Relaxed structures: Cd3SSe2

The S and Se atoms of Cd3SSe2 were arranged in different patterns on the sites that they share. All patterns used one cell of 12 atoms with 6 of these sites, and the atoms and the lattice relaxed.

Cd3SSe2 (started in Imm2), relaxed in PBE+D3(BJ) (CP2K):
{"group": "Cm", "cell": {"a": 7.399, "b": 12.828, "c": 4.272, "beta": 125.26}, "sites": [["Cd", "2a", 0.0142, 0, 0.0139], ["Cd", "4b", 0.4927, 0.1612, 0.9929], ["S", "2a", 0.2475, 0, 0.7472], ["Se", "4b", 0.2514, 0.3343, 0.7515]]}

Cd3SSe2 (Cc), relaxed in PBE (Quantum ESPRESSO):
{"group": "Cc", "cell": {"a": 7.486, "b": 12.971, "c": 7.482, "beta": 109.43}, "sites": [["Cd", "4a", 0.4094, 0.0781, 0.4929], ["Cd", "4a", 0.4123, 0.2439, 0.0049], ["Cd", "4a", 0.4255, 0.4165, 0.5054], ["S", "4a", 0.2907, 0.0814, 0.1265], ["Se", "4a", 0.2899, 0.416, 0.1257], ["Se", "4a", 0.2912, 0.248, 0.6255]]}

Cd3SSe2 (Cc), relaxed in PBE+D3(BJ) (CP2K):
{"group": "Cc", "cell": {"a": 7.401, "b": 12.825, "c": 7.397, "beta": 109.44}, "sites": [["Cd", "4a", 0.4093, 0.0779, 0.4924], ["Cd", "4a", 0.4125, 0.2435, 0.0052], ["Cd", "4a", 0.4254, 0.4165, 0.5056], ["S", "4a", 0.2906, 0.0812, 0.1264], ["Se", "4a", 0.2898, 0.4158, 0.1257], ["Se", "4a", 0.2915, 0.2478, 0.6256]]}

Cd3SSe2 (Cm), relaxed in PBE (Quantum ESPRESSO):
{"group": "Cm", "cell": {"a": 7.486, "b": 12.968, "c": 7.489, "beta": 109.45}, "sites": [["Cd", "2a", 0.1589, 0.5, 0.0074], ["Cd", "2a", 0.1653, 0, 0.5017], ["Cd", "4b", 0.1622, 0.3336, 0.4901], ["Cd", "4b", 0.1726, 0.1722, 0.008], ["S", "4b", 0.0402, 0.3338, 0.1251], ["Se", "2a", 0.0405, 0, 0.1237], ["Se", "2a", 0.0422, 0.5, 0.6274], ["Se", "4b", 0.0406, 0.1683, 0.6277]]}

Cd3SSe2 (Cm), relaxed in PBE+D3(BJ) (CP2K):
{"group": "Cm", "cell": {"a": 7.4, "b": 12.82, "c": 7.404, "beta": 109.44}, "sites": [["Cd", "2a", 0.1591, 0.5, 0.0078], ["Cd", "2a", 0.1649, 0, 0.5016], ["Cd", "4b", 0.1619, 0.3336, 0.4896], ["Cd", "4b", 0.173, 0.1725, 0.0084], ["S", "4b", 0.0401, 0.3339, 0.1247], ["Se", "2a", 0.0406, 0, 0.1231], ["Se", "2a", 0.0423, 0.5, 0.6278], ["Se", "4b", 0.0405, 0.1684, 0.6281]]}
